Computed properties of Re2CuAl (Pmmm)

This crystal was modelled from Mn2CuAl (Pmmm; itself made from TiAl by substitution) by replacing Mn by Re.

How was it computed?
PBEsol: plane-wave DFT (Quantum ESPRESSO), gave the structure
MACE-MPA-0: machine-learned potential, relaxed for itself

Computing times, on virtual CPUs of a shared server
Method | k-points | One run
PBEsol (Quantum ESPRESSO) | 13×10×7 | 2.5 min on 2 CPUs
r2SCAN+rVV10 (VASP) | 13×10×7 | not given
MACE-MPA-0 | n/a | under 1 s on 1 CPU
One run is the wall time to compute the 4-atom cell from scratch, at fixed geometry with those k-points, plus any analysis of its bands, orbitals and charges, which differs between methods.

A machine-learned potential finds that this structure, once disturbed, distorts and gains at least 76 meV per atom. The density of states is a broadened average over interpolated bands, and can be 20% or more from the value at the Fermi level itself. The Fermi velocity is from interpolated bands, which at times puts it 10 to 20% too low.

Where are the atoms?
data_Re2CuAl
_symmetry_space_group_name_H-M 'Pmmm'
_symmetry_Int_Tables_number 47
_cell_length_a 2.686
_cell_length_b 4.048
_cell_length_c 5.095
_cell_angle_alpha 90
_cell_angle_beta 90
_cell_angle_gamma 90
loop_
_atom_site_label
_atom_site_fract_x
_atom_site_fract_y
_atom_site_fract_z
Al1 0 0 0.5
Re1 0.5 0.5 0.2576
Cu1 0 0 0

What does the calculation predict?
Property | Method and value
Formation energy (eV/atom) | PBEsol gives 0.257, MACE-MPA-0 gives 0.198
Volume per atom (Å³) | PBEsol gives 13.85, MACE-MPA-0 gives 14.07
Density of states at E_F (states/eV per atom) | PBEsol gives 0.87
Mean Fermi velocity (10⁵ m/s) | PBEsol gives 4.6

It has no band gap in PBEsol, and the states at the Fermi level are mainly Re d.

What is known of its stability?
At 0 K, MACE-MPA-0 finds it unstable, with imaginary vibration at the zone centre (down to 68i cm⁻¹). In PBEsol it is unstable against its elements.